Relaxed structures: LaMn3Ge2

The amount of Cu in LaMn3Ge2 was varied, by putting it in place of one Mn atom (7-fold site) in cells of 48 and 12 atoms. In each cell the atoms and the lattice relaxed.

LaMn3Ge2 (P63/mmc), spin-polarized, relaxed in r2SCAN (our DFT code):
{"group": "P6_3/mmc", "cell": {"a": 4.307, "c": 14.245}, "sites": [["Ge", "4f", "1/3", "2/3", 0.6067], ["La", "2b", 0, 0, 0.25], ["Mn", "2a", 0, 0, 0], ["Mn", "4f", "1/3", "2/3", 0.077]]}

LaMn3Ge2 (P63/mmc), spin-polarized, relaxed in r2SCAN+rVV10 (our DFT code):
{"group": "P6_3/mmc", "cell": {"a": 4.285, "c": 14.141}, "sites": [["Ge", "4f", "1/3", "2/3", 0.6062], ["La", "2b", 0, 0, 0.25], ["Mn", "2a", 0, 0, 0], ["Mn", "4f", "1/3", "2/3", 0.0776]]}

LaMn3Ge2 (P63/mmc), spin-polarized, relaxed in HSE06 (our DFT code):
{"group": "P6_3/mmc", "cell": {"a": 4.468, "c": 14.336}, "sites": [["Ge", "4f", "1/3", "2/3", 0.6152], ["La", "2b", 0, 0, 0.25], ["Mn", "2a", 0, 0, 0], ["Mn", "4f", "1/3", "2/3", 0.0872]]}

Cu substituting for Mn (7-fold site) in LaMn3Ge2 (P63/mmc), 4.17% Cu, spin-polarized, relaxed in PBEsol (our DFT code) (doubtful):
{"group": "P3m1", "cell": {"a": 8.1, "c": 14.124}, "sites": [["Cu", "1a", 0, 0, 0.0728], ["Ge", "1a", 0, 0, 0.6106], ["Ge", "1a", 0, 0, 0.8934], ["Ge", "1c", "2/3", "1/3", 0.1129], ["Ge", "1c", "2/3", "1/3", 0.3877], ["Ge", "3d", 0.1668, 0.3335, 0.3888], ["Ge", "3d", 0.1707, 0.3414, 0.1082], ["Ge", "3d", 0.5008, 0.0015, 0.8897], ["Ge", "3d", 0.5008, 0.0016, 0.6095], ["La", "1b", "1/3", "2/3", 0.2503], ["La", "1b", "1/3", "2/3", 0.7496], ["La", "3d", 0.3317, 0.1659, 0.2491], ["La", "3d", 0.3324, 0.1662, 0.7501], ["Mn", "1a", 0, 0, 0.4378], ["Mn", "1b", "1/3", "2/3", 0.5172], ["Mn", "1b", "1/3", "2/3", 0.989], ["Mn", "1c", "2/3", "1/3", 0.5565], ["Mn", "1c", "2/3", "1/3", 0.9435], ["Mn", "3d", 0.1663, 0.3326, 0.557], ["Mn", "3d", 0.1674, 0.3348, 0.9394], ["Mn", "3d", 0.3303, 0.1651, 0.9852], ["Mn", "3d", 0.331, 0.1655, 0.5158], ["Mn", "3d", 0.5008, 0.0016, 0.437], ["Mn", "3d", 0.5022, 0.0043, 0.063]]}

Cu substituting for Mn (7-fold site) in LaMn3Ge2 (P63/mmc), 4.17% Cu, spin-polarized, relaxed in r2SCAN+rVV10 (our DFT code) (doubtful: the cells may be in different spin or electronic states, so their differences needn't come from the stated change):
{"group": "P3m1", "cell": {"a": 8.427, "c": 14.162}, "sites": [["Cu", "1a", 0, 0, 0.0786], ["Ge", "1a", 0, 0, 0.6045], ["Ge", "1a", 0, 0, 0.8967], ["Ge", "1c", "2/3", "1/3", 0.1065], ["Ge", "1c", "2/3", "1/3", 0.3944], ["Ge", "3d", 0.0048, 0.5024, 0.8925], ["Ge", "3d", 0.1664, 0.3329, 0.1056], ["Ge", "3d", 0.1668, 0.3335, 0.395], ["Ge", "3d", 0.5009, 0.0017, 0.6043], ["La", "1b", "1/3", "2/3", 0.2493], ["La", "1b", "1/3", "2/3", 0.7475], ["La", "3d", 0.332, 0.166, 0.7501], ["La", "3d", 0.3321, 0.166, 0.2505], ["Mn", "1a", 0, 0, 0.4278], ["Mn", "1b", "1/3", "2/3", 0.4991], ["Mn", "1b", "1/3", "2/3", 0.9975], ["Mn", "1c", "2/3", "1/3", 0.5715], ["Mn", "1c", "2/3", "1/3", 0.9241], ["Mn", "3d", 0.0056, 0.5028, 0.0723], ["Mn", "3d", 0.167, 0.3341, 0.5724], ["Mn", "3d", 0.1688, 0.3376, 0.9256], ["Mn", "3d", 0.3235, 0.1617, 0.0054], ["Mn", "3d", 0.3343, 0.1672, 0.5001], ["Mn", "3d", 0.5004, 0.0008, 0.4271]]}

Cu substituting for Mn (7-fold site) in LaMn3Ge2 (P63/mmc), 16.7% Cu, spin-polarized, relaxed in r2SCAN (VASP) (doubtful):
12
Lattice="4.2839 0 0 -2.142 3.71 0 0 0 14.3249" pbc="T T T"
Mn 0 0 0.145
Cu 0 2.473 1.059
Ge 2.142 1.237 1.549
La 0 0 3.587
Ge 2.142 1.237 5.599
Mn 0 2.473 6.077
Mn 0 0 7.145
Mn 2.142 1.237 8.233
Ge 0 2.473 8.707
La 0 0 10.746
Ge 0 2.473 12.748
Mn 2.142 1.237 13.19

Cu substituting for Mn (7-fold site) in LaMn3Ge2 (P63/mmc), 16.7% Cu, spin-polarized, relaxed in PBEsol (our DFT code) (doubtful):
12
Lattice="4.0639 0 0 -2.0319 3.5194 0 0 0 14.0752" pbc="T T T"
Cu 0 2.346 1.025
Ge 2.032 1.173 1.536
La 0 0 3.529
Ge 2.032 1.173 5.47
Mn 0 2.346 6.121
Mn 0 0 7.254
Mn 2.032 1.173 7.837
Ge 0 2.346 8.566
La 0 0 10.529
Ge 0 2.346 12.529
Mn 2.032 1.173 13.193
Mn 0 0 13.899

Cu substituting for Mn (7-fold site) in LaMn3Ge2 (P63/mmc), 16.7% Cu, spin-polarized, relaxed in r2SCAN+rVV10 (our DFT code):
12
Lattice="4.2656 0 0 -2.1328 3.6941 0 0 0 14.249" pbc="T T T"
Mn 0 0 0.142
Cu 0 2.463 1.052
Ge 2.133 1.231 1.544
La 0 0 3.569
Ge 2.133 1.231 5.578
Mn 0 2.463 6.037
Mn 0 0 7.107
Mn 2.133 1.231 8.192
Ge 0 2.463 8.651
La 0 0 10.687
Ge 0 2.463 12.684
Mn 2.133 1.231 13.127

Cu substituting for Mn (7-fold site) in LaMn3Ge2 (P63/mmc), 16.7% Cu, spin-polarized, relaxed in HSE06 (our DFT code) (doubtful):
12
Lattice="4.402 0 0 -2.201 3.8122 0 0 0 14.3351" pbc="T T T"
Mn 0 0 0.18
Cu 0 2.541 1.121
Ge 2.201 1.271 1.581
La 0 0 3.571
Ge 2.201 1.271 5.496
Mn 0 2.541 5.919
Mn 0 0 7.14
Mn 2.201 1.271 8.401
Ge 0 2.541 8.81
La 0 0 10.775
Ge 0 2.541 12.698
Mn 2.201 1.271 13.153
